Relaxed structures: Hg5Mg2Te7

In Hg5Mg2Te7, every Te atom was replaced by S or Se. Each began in the structure of Hg5Mg2Te7, and the atoms and the lattice relaxed within its symmetry.

Hg5Mg2S7 (R-3m), unstable to distortion according to a learned potential, relaxed in PBEsol (VASP):
{"group": "R-3m", "cell": {"a": 3.804, "c": 65.777}, "sites": [["Hg", "3b", 0, 0, 0.5], ["Hg", "6c", 0, 0, 0.0689], ["Hg", "6c", 0, 0, 0.2156], ["Mg", "6c", 0, 0, 0.3556], ["S", "3a", 0, 0, 0], ["S", "6c", 0, 0, 0.1422], ["S", "6c", 0, 0, 0.2894], ["S", "6c", 0, 0, 0.4266]]}

Hg5Mg2Se7 (R-3m), unstable to distortion according to a learned potential, relaxed in PBEsol (VASP):
{"group": "R-3m", "cell": {"a": 3.97, "c": 68.58}, "sites": [["Hg", "3b", 0, 0, 0.5], ["Hg", "6c", 0, 0, 0.0695], ["Hg", "6c", 0, 0, 0.2154], ["Mg", "6c", 0, 0, 0.3559], ["Se", "3a", 0, 0, 0], ["Se", "6c", 0, 0, 0.1424], ["Se", "6c", 0, 0, 0.2887], ["Se", "6c", 0, 0, 0.4271]]}
